Relaxed structures: ZrSiO4

In ZrSiO4, one Si atom in 6 was replaced by C, Ag or Cd. All runs used one cell of 36 atoms, in which the atoms and the lattice relaxed.

C substituting for Si in ZrSiO4 (I41/amd), 1 in 6, relaxed in r2SCAN (VASP):
{"group": "I-4m2", "cell": {"a": 6.605, "c": 17.708}, "sites": [["C", "2a", 0, 0, 0], ["O", "8i", 0, 0.166, 0.0511], ["O", "8i", 0, 0.1846, 0.7269], ["O", "8i", 0, 0.1849, 0.3935], ["O", "8i", 0, 0.3154, 0.5237], ["O", "8i", 0, 0.3154, 0.8571], ["O", "8i", 0, 0.3165, 0.1878], ["Si", "2c", 0, 0.5, 0.25], ["Si", "4e", 0, 0, 0.3328], ["Si", "4f", 0, 0.5, 0.5836], ["Zr", "2b", 0, 0, 0.5], ["Zr", "2d", 0, 0.5, 0.75], ["Zr", "4e", 0, 0, 0.1624], ["Zr", "4f", 0, 0.5, 0.0795]]}

C substituting for Si in ZrSiO4 (I41/amd), 1 in 6, relaxed in PBEsol (VASP):
{"group": "I-4m2", "cell": {"a": 6.598, "c": 17.678}, "sites": [["C", "2d", 0, 0.5, 0.75], ["O", "8i", 0, 0.1839, 0.9371], ["O", "8i", 0, 0.1851, 0.6064], ["O", "8i", 0, 0.1852, 0.2732], ["O", "8i", 0, 0.3146, 0.1441], ["O", "8i", 0, 0.315, 0.4776], ["O", "8i", 0, 0.334, 0.8013], ["Si", "2a", 0, 0, 0], ["Si", "4e", 0, 0, 0.3337], ["Si", "4f", 0, 0.5, 0.0828], ["Zr", "2b", 0, 0, 0.5], ["Zr", "2c", 0, 0.5, 0.25], ["Zr", "4e", 0, 0, 0.1706], ["Zr", "4f", 0, 0.5, 0.5876]]}

Ag substituting for Si in ZrSiO4 (I41/amd), 1 in 6, spin-polarized, relaxed in r2SCAN (VASP):
36
Lattice="-6.6444 -0.0549 0.0632 -0.0549 -6.6444 0.0632 3.2621 3.2621 9.0586" pbc="T T T"
Si -3.342 -3.347 0.082
O -4.49 -0.092 0.431
O -2.069 -0.004 0.472
O -2.127 -3.353 1.166
O -4.557 -3.329 1.171
Zr -0.026 -3.229 1.517
Si -3.305 -0.081 1.543
O 0.277 -5.281 1.697
O -0.06 -1.154 1.817
O -3.269 -5.51 2.711
O -3.37 -1.285 2.657
Ag -0.492 0.426 3.049
Zr -3.392 -3.373 3.113
O -1.255 -3.496 3.514
O 1.164 -3.34 3.505
O 1.088 -0.005 4.282
O -1.429 -0.397 4.465
Si -0.04 -3.405 4.619
Zr -3.481 -0.094 4.645
O -3.412 -4.638 5.059
O -3.436 -2.208 5.054
O -0.116 -4.641 5.69
O -0.029 -2.22 5.731
Si -3.418 -3.423 6.143
Zr -0.115 -0.118 6.143
O 1.999 -0.032 6.497
O -2.202 -0.037 6.608
O -2.185 -3.404 7.209
O 2.014 -3.4 7.173
Zr -0.079 -3.424 7.642
Si -3.433 -0.069 7.642
O -0.048 1.128 8.048
O -0.099 -1.317 8.075
O -3.466 -1.301 8.675
O -3.416 1.143 8.723
Zr -3.385 -3.388 9.14

Ag substituting for Si in ZrSiO4 (I41/amd), 1 in 6, spin-polarized, relaxed in PBEsol (VASP):
36
Lattice="-6.6348 -0.055 0.0545 -0.055 -6.6348 0.0545 3.2692 3.2692 9.0543" pbc="T T T"
Si -3.338 -3.342 0.076
O -4.491 -0.095 0.416
O -2.068 0.001 0.448
O -4.554 -3.323 1.175
O -2.122 -3.349 1.172
Zr -0.027 -3.218 1.52
Si -3.3 -0.077 1.535
O 0.282 -5.282 1.683
O -0.074 -1.154 1.792
O -3.271 -5.496 2.706
O -3.364 -1.281 2.661
Ag -0.46 0.402 3.045
Zr -3.382 -3.366 3.1
O -1.252 -3.476 3.493
O 1.168 -3.329 3.484
O 1.096 0.016 4.298
O -1.411 -0.395 4.461
Si -0.035 -3.392 4.61
Zr -3.475 -0.086 4.624
O -3.399 -4.625 5.027
O -3.425 -2.193 5.024
O -0.059 2.011 5.642
O -0.018 -2.202 5.729
Si -3.406 -3.41 6.123
Zr -0.098 -0.103 6.138
O 2.004 -0.031 6.486
O -2.185 -0.028 6.577
O -2.172 -3.387 7.2
O 2.015 -3.387 7.17
Zr -0.072 -3.406 7.627
Si -3.414 -0.064 7.627
O -0.036 1.142 8.029
O -0.092 -1.306 8.053
O -3.45 -1.294 8.677
O -3.392 1.152 8.713
Zr -3.375 -3.38 9.115

Cd substituting for Si in ZrSiO4 (I41/amd), 1 in 6, spin-polarized, relaxed in r2SCAN (VASP):
36
Lattice="-6.6791 -0.0387 -0.0003 -0.0387 -6.6791 -0.0003 3.3592 3.3592 9.1449" pbc="T T T"
Si -3.447 -3.356 0.037
O -4.602 0.004 0.426
O -2.168 0.077 0.355
O -2.204 -3.433 1.103
O -4.643 -3.379 1.161
O -0.241 -1.524 1.372
Si -3.351 0.031 1.466
Zr -0.078 -3.664 1.602
O -0.018 -5.6 1.815
O -3.363 -5.464 2.609
O -3.413 -1.203 2.563
Zr -3.369 -3.354 3.047
Cd 0.634 -0.639 3.047
O -1.259 -3.359 3.484
O 1.16 -3.271 3.531
O -1.085 -0.025 4.279
Zr -3.02 0.034 4.491
Si -0.075 -3.333 4.628
O 1.519 0.236 4.722
O -3.344 -2.08 4.932
O -3.289 -4.518 4.991
O -0.12 -4.516 5.739
O -0.048 -2.082 5.667
Si -3.367 -3.275 6.056
Zr -0.071 0.043 6.168
O -2.216 -0.013 6.506
O 1.928 -0.077 6.782
O 2.058 -3.234 7.111
O -2.163 -3.204 7.159
Zr -0.068 -3.296 7.619
Si -3.38 0.017 7.619
O -0.16 -1.201 8.079
O -0.091 1.258 8.127
O -3.248 1.388 8.457
O -3.351 -1.148 8.732
Zr 3.273 -3.254 9.071

Cd substituting for Si in ZrSiO4 (I41/amd), 1 in 6, spin-polarized, relaxed in PBEsol (VASP):
36
Lattice="-6.6638 -0.0386 0.0047 -0.0386 -6.6638 0.0047 3.3447 3.3447 9.1386" pbc="T T T"
Si -3.437 -3.344 0.044
O -2.151 0.075 0.347
O -4.588 0.009 0.41
O -2.19 -3.416 1.118
O -4.631 -3.368 1.182
O -0.21 -1.51 1.373
Si -3.34 0.03 1.464
Zr -0.077 -3.632 1.619
O -0.011 -5.577 1.816
O -3.353 -5.447 2.621
O -3.398 -1.206 2.571
Cd 0.613 -0.622 3.047
Zr -3.366 -3.346 3.051
O -1.265 -3.359 3.481
O 1.158 -3.275 3.526
O -1.096 -0.037 4.281
Zr -3.041 0.028 4.479
Si -0.078 -3.333 4.633
O 1.5 0.2 4.72
O -3.343 -2.081 4.92
O -3.296 -4.522 4.985
O -0.057 -2.086 5.687
O -0.123 -4.522 5.75
Si -3.368 -3.274 6.059
Zr -0.08 0.029 6.163
O -2.22 -0.028 6.487
O 1.899 -0.097 6.802
O 2.042 -3.227 7.122
O -2.159 -3.197 7.168
Zr -0.071 -3.296 7.62
Si -3.374 0.007 7.62
O -0.17 -1.208 8.073
O -0.101 1.254 8.115
O -3.232 1.398 8.434
O -3.339 -1.147 8.754
Zr 3.267 -3.249 9.073
